Relaxed structures: Cs2SnBr2I4

Films of Cs2SnBr2I4 with (110) faces were cut to different thicknesses. Each has the bulk's composition, and bare surfaces. Indices refer to the conventional cell of the ordered crystal (Imm2). On the cubic axes of the simpler crystal in which Br and I aren't told apart, (110) is of the type {111}. The in-plane lattice was held at the bulk's, and all atoms relaxed.

Cs2SnBr2I4 (Imm2), relaxed in PBE (VASP):
{"group": "Imm2", "cell": {"a": 8.416, "b": 11.802, "c": 8.343}, "sites": [["Br", "4c", 0.2242, 0, 0.7676], ["Cs", "4d", 0, 0.2488, 0.4993], ["I", "4c", 0.2448, 0, 0.2405], ["I", "4d", 0, 0.2455, 0.9956], ["Sn", "2a", 0, 0, 0.9942]]}

The (110) surface of Cs2SnBr2I4 (Imm2), 6.9 Å film, relaxed in PBE (VASP):
9
Lattice="8.3422 0 0 -4.1711 7.2471 0 0 0 16.4114" pbc="T T F"
I 1.983 3.67 6.515
I -0.04 7.211 6.468
Br -1.967 3.751 6.713
Cs 0.052 0.005 6.845
Sn -0.057 4.885 8.206
Cs 4.223 2.518 9.567
Br -1.967 6.019 9.698
I -0.04 2.56 9.943
I 1.983 6.101 9.896

The (110) surface of Cs2SnBr2I4 (Imm2), 13.7 Å film, relaxed in PBE (VASP):
18
Lattice="8.3422 0 0 -4.1711 7.2471 0 0 0 23.2629" pbc="T T F"
I 1.963 3.64 6.493
I -0.037 7.235 6.484
Br -2.029 3.788 6.756
Cs -4.083 7.202 6.857
Sn -0.056 4.885 8.161
Br -1.891 6.032 9.763
Cs 4.161 2.465 9.88
I -0.04 2.564 9.921
I 2.011 6.063 9.864
I 4.131 4.845 13.342
I 6.182 1.346 13.399
Cs -0.01 4.944 13.383
Br 2.28 1.378 13.5
Sn 4.115 2.524 15.102
Cs 0.088 0.207 16.406
Br 2.142 3.621 16.507
I 4.134 0.174 16.779
I 6.134 3.769 16.77

The (110) surface of Cs2SnBr2I4 (Imm2), 20.6 Å film, relaxed in PBE (VASP):
27
Lattice="8.3422 0 0 -4.1711 7.2471 0 0 0 30.1144" pbc="T T F"
I 1.971 3.652 6.477
I -0.048 7.238 6.474
Br -2.021 3.779 6.737
Cs -4.085 7.205 6.841
Sn -0.055 4.884 8.144
Br -1.898 6.016 9.749
Cs 4.171 2.482 9.875
I -0.029 2.56 9.902
I 2.004 6.069 9.851
I 6.173 1.321 13.382
Cs -0.005 4.918 13.364
I 4.132 4.872 13.36
Br 2.229 1.417 13.53
Sn 4.118 2.524 15.057
Br 2.229 3.63 16.584
I 6.173 3.726 16.733
Cs -0.005 0.129 16.75
I 4.132 0.175 16.755
I -0.029 2.487 20.212
Cs 4.171 2.565 20.239
I -2.167 6.225 20.264
Br 2.273 6.279 20.365
Sn -0.055 0.163 21.97
Cs 0.087 5.089 23.274
Br 6.321 1.269 23.378
I 1.971 1.396 23.638
I 4.123 5.057 23.641
